RhCo5Ni (R3m)

The starting structure is that of Co (Fm-3m), with 1/7 of the Co replaced by Rh and 1/7 of the Co replaced by Ni in one ordered arrangement.

How was it computed?
Structure relaxed by PBEsol in a DFT program. Relaxed separately: the machine-learned potential PET-OMat-S and r2SCAN.

Computing times, on virtual CPUs of a shared AMD EPYC server
Method | k-points | One run
PBEsol | 16×16×16 | 2.2 min on 6 CPUs
r2SCAN | 16×16×16 | 90 s on 8 CPUs
PET-OMat-S | n/a | under 1 s on 1 CPU
One run is the wall time to compute the 7-atom cell from scratch, at fixed geometry with those k-points, plus any analysis of its bands, orbitals and charges, which differs between methods.

The density of states is a broadened average over interpolated bands, and can be 20% or more from the value at the Fermi level itself. Bulk RhCo5Ni was computed with parallel spins. At its relaxed geometry under PBEsol, the lower of two antiparallel starts ends within 15 meV per magnetic atom, so the true order is left open.

Where are the atoms?
The crystal is trigonal, R3m (No. 160, hexagonal axes), with a = 2.511 Å, c = 42.439 Å. Its sites are Co 3a (0, 0, 0.9993), 3a (0, 0, 0.7130), 3a (0, 0, 0.4255), 3a (0, 0, 0.8597), 3a (0, 0, 0.2867); Ni 3a (0, 0, 0.5729); Rh 3a (0, 0, 0.1429).

What does the calculation predict?
Formation energy (eV/atom): PBEsol gives 0.068, PET-OMat-S gives 0.056, r2SCAN gives 0.029
Spin moment per atom (μB): PBEsol gives 1.36, r2SCAN gives 1.53
Volume per atom (Å³): PBEsol gives 11.04, PET-OMat-S gives 11.44, r2SCAN gives 11.34
Bulk modulus (GPa): PET-OMat-S gives 147
Density of states at E_F (states/eV per atom): PBEsol gives 1.20, r2SCAN gives 0.88
Highest phonon at Γ (cm⁻¹): PBEsol gives 289, PET-OMat-S gives 271

It has no band gap in PBEsol, and the states at the Fermi level are mainly Co d.

What is known of its stability?
At 0 K, PBEsol finds no imaginary vibration at the zone centre. In PBEsol it is unstable against its elements.